Relaxed structures: LaNi4Cu

In LaNi4Cu, one Cu atom in 4 was replaced by Co, Ag or Cd. All runs used one cell of 24 atoms, in which the atoms and the lattice relaxed.

LaNi4Cu (F-43m), relaxed in PBEsol:
{"group": "F-43m", "cell": {"a": 6.901}, "sites": [["Cu", "4d", 0.25, 0.25, 0.75], ["La", "4a", 0, 0, 0], ["Ni", "16e", 0.1236, 0.1236, 0.3764]]}

LaNi4Cu (F-43m), relaxed in HSEsol:
{"group": "F-43m", "cell": {"a": 6.893}, "sites": [["Cu", "4d", 0.25, 0.25, 0.75], ["La", "4a", 0, 0, 0], ["Ni", "16e", 0.1233, 0.1233, 0.3767]]}

LaNi4Cu (F-43m), relaxed in HSE06:
{"group": "F-43m", "cell": {"a": 6.978}, "sites": [["Cu", "4d", 0.25, 0.25, 0.75], ["La", "4a", 0, 0, 0], ["Ni", "16e", 0.1233, 0.1233, 0.3767]]}

Co substituting for Cu in LaNi4Cu (F-43m), 1 in 4, spin-polarized, relaxed in PBEsol:
{"group": "P-43m", "cell": {"a": 6.898}, "sites": [["Co", "1a", 0, 0, 0], ["Cu", "3c", 0, 0.5, 0.5], ["La", "4e", 0.2505, 0.2505, 0.2505], ["Ni", "4e", 0.3732, 0.3732, 0.6268], ["Ni", "12i", 0.1256, 0.1256, 0.628]]}

Co substituting for Cu in LaNi4Cu (F-43m), 1 in 4, spin-polarized, relaxed in r2SCAN (doubtful):
{"group": "P-43m", "cell": {"a": 6.964}, "sites": [["Co", "1a", 0, 0, 0], ["Cu", "3c", 0, 0.5, 0.5], ["La", "4e", 0.2512, 0.2512, 0.2512], ["Ni", "4e", 0.3729, 0.3729, 0.6271], ["Ni", "12i", 0.1257, 0.1257, 0.6282]]}

Co substituting for Cu in LaNi4Cu (F-43m), 1 in 4, spin-polarized, relaxed in HSEsol (doubtful):
{"group": "P-43m", "cell": {"a": 6.933}, "sites": [["Co", "1a", 0, 0, 0], ["Cu", "3c", 0, 0.5, 0.5], ["La", "4e", 0.2513, 0.2513, 0.2513], ["Ni", "4e", 0.3731, 0.3731, 0.6269], ["Ni", "12i", 0.1262, 0.1262, 0.6286]]}

Co substituting for Cu in LaNi4Cu (F-43m), 1 in 4, spin-polarized, relaxed in HSE06 (doubtful):
{"group": "P-43m", "cell": {"a": 7.027}, "sites": [["Co", "1a", 0, 0, 0], ["Cu", "3c", 0, 0.5, 0.5], ["La", "4e", 0.2511, 0.2511, 0.2511], ["Ni", "4e", 0.3732, 0.3732, 0.6268], ["Ni", "12i", 0.1263, 0.1263, 0.6288]]}

Ag substituting for Cu in LaNi4Cu (F-43m), 1 in 4, relaxed in PBEsol:
{"group": "P-43m", "cell": {"a": 6.93}, "sites": [["Ag", "1a", 0, 0, 0], ["Cu", "3c", 0, 0.5, 0.5], ["La", "4e", 0.2527, 0.2527, 0.2527], ["Ni", "4e", 0.3735, 0.3735, 0.6265], ["Ni", "12i", 0.1275, 0.1275, 0.6237]]}

Ag substituting for Cu in LaNi4Cu (F-43m), 1 in 4, relaxed in r2SCAN:
{"group": "P-43m", "cell": {"a": 6.981}, "sites": [["Ag", "1a", 0, 0, 0], ["Cu", "3c", 0, 0.5, 0.5], ["La", "4e", 0.2527, 0.2527, 0.2527], ["Ni", "4e", 0.3732, 0.3732, 0.6268], ["Ni", "12i", 0.128, 0.128, 0.6235]]}

Ag substituting for Cu in LaNi4Cu (F-43m), 1 in 4, relaxed in HSEsol:
{"group": "P-43m", "cell": {"a": 6.92}, "sites": [["Ag", "1a", 0, 0, 0], ["Cu", "3c", 0, 0.5, 0.5], ["La", "4e", 0.2527, 0.2527, 0.2527], ["Ni", "4e", 0.3734, 0.3734, 0.6266], ["Ni", "12i", 0.1277, 0.1277, 0.6245]]}

Ag substituting for Cu in LaNi4Cu (F-43m), 1 in 4, relaxed in HSE06:
{"group": "P-43m", "cell": {"a": 7.006}, "sites": [["Ag", "1a", 0, 0, 0], ["Cu", "3c", 0, 0.5, 0.5], ["La", "4e", 0.2527, 0.2527, 0.2527], ["Ni", "4e", 0.3735, 0.3735, 0.6265], ["Ni", "12i", 0.1277, 0.1277, 0.6245]]}

Cd substituting for Cu in LaNi4Cu (F-43m), 1 in 4, relaxed in PBEsol:
{"group": "P-43m", "cell": {"a": 6.944}, "sites": [["Cd", "1a", 0, 0, 0], ["Cu", "3c", 0, 0.5, 0.5], ["La", "4e", 0.2561, 0.2561, 0.2561], ["Ni", "4e", 0.3733, 0.3733, 0.6267], ["Ni", "12i", 0.1268, 0.1268, 0.6254]]}

Cd substituting for Cu in LaNi4Cu (F-43m), 1 in 4, relaxed in r2SCAN:
{"group": "P-43m", "cell": {"a": 6.995}, "sites": [["Cd", "1a", 0, 0, 0], ["Cu", "3c", 0, 0.5, 0.5], ["La", "4e", 0.2562, 0.2562, 0.2562], ["Ni", "4e", 0.3729, 0.3729, 0.6271], ["Ni", "12i", 0.127, 0.127, 0.6257]]}

Cd substituting for Cu in LaNi4Cu (F-43m), 1 in 4, relaxed in HSEsol:
{"group": "P-43m", "cell": {"a": 6.932}, "sites": [["Cd", "1a", 0, 0, 0], ["Cu", "3c", 0, 0.5, 0.5], ["La", "4e", 0.256, 0.256, 0.256], ["Ni", "4e", 0.3731, 0.3731, 0.6269], ["Ni", "12i", 0.1269, 0.1269, 0.6259]]}

Cd substituting for Cu in LaNi4Cu (F-43m), 1 in 4, relaxed in HSE06:
{"group": "P-43m", "cell": {"a": 7.017}, "sites": [["Cd", "1a", 0, 0, 0], ["Cu", "3c", 0, 0.5, 0.5], ["La", "4e", 0.256, 0.256, 0.256], ["Ni", "4e", 0.373, 0.373, 0.627], ["Ni", "12i", 0.1268, 0.1268, 0.626]]}
